Relaxed structures: LaScTa2O8

Superlattices of LaScTa2O8 and LaScNb2O8 were built with (001) interfaces. Each has n planes of Ta and then n of Nb, and n was varied. Indices refer to the conventional cell of the ordered crystal (Cm). Each stands free: its atoms and lattice relaxed, so the two kinds of layer share one in-plane lattice. The two pure crystals are given unstrained, in the same structure.

LaScTaNbO8 (Cm), 1 + 1 superlattice, relaxed in PBEsol:
{"group": "Cm", "cell": {"a": 14.942, "b": 3.882, "c": 5.497, "beta": 94.2}, "sites": [["La", "2a", 0.1832, 0, 0.3515], ["Nb", "2a", 0.0821, 0.5, 0.7856], ["O", "2a", 0.0304, 0.5, 0.4376], ["O", "2a", 0.096, 0, 0.7455], ["O", "2a", 0.1745, 0.5, 0.0654], ["O", "2a", 0.2065, 0.5, 0.5999], ["O", "2a", 0.2993, 0, 0.0319], ["O", "2a", 0.3388, 0, 0.5329], ["O", "2a", 0.4007, 0.5, 0.201], ["O", "2a", 0.4824, 0, 0.9531], ["Sc", "2a", 0.2942, 0.5, 0.8887], ["Ta", "2a", 0.4118, 0, 0.2736]]}

LaScTaNbO8 (Cm), 2 + 2 superlattice, relaxed in PBEsol:
{"group": "Cm", "cell": {"a": 14.933, "b": 3.885, "c": 11.006, "beta": 94.21}, "sites": [["La", "2a", 0.3163, 0.5, 0.8237], ["La", "2a", 0.3166, 0.5, 0.3249], ["Nb", "2a", 0.0875, 0.5, 0.3631], ["Nb", "2a", 0.4175, 0, 0.1074], ["O", "2a", 0.0173, 0.5, 0.0238], ["O", "2a", 0.0189, 0.5, 0.5243], ["O", "2a", 0.099, 0, 0.8999], ["O", "2a", 0.1005, 0, 0.3998], ["O", "2a", 0.1601, 0.5, 0.2348], ["O", "2a", 0.1613, 0.5, 0.7348], ["O", "2a", 0.2006, 0.5, 0.9845], ["O", "2a", 0.2021, 0.5, 0.4837], ["O", "2a", 0.2928, 0, 0.1998], ["O", "2a", 0.2939, 0, 0.6989], ["O", "2a", 0.3255, 0, 0.967], ["O", "2a", 0.3264, 0, 0.4666], ["O", "2a", 0.4039, 0.5, 0.1276], ["O", "2a", 0.4043, 0.5, 0.627], ["O", "2a", 0.4692, 0, 0.2813], ["O", "2a", 0.4695, 0, 0.7811], ["Sc", "2a", 0.2053, 0, 0.5536], ["Sc", "2a", 0.2059, 0, 0.0547], ["Ta", "2a", 0.0879, 0.5, 0.8637], ["Ta", "2a", 0.4177, 0, 0.6074]]}
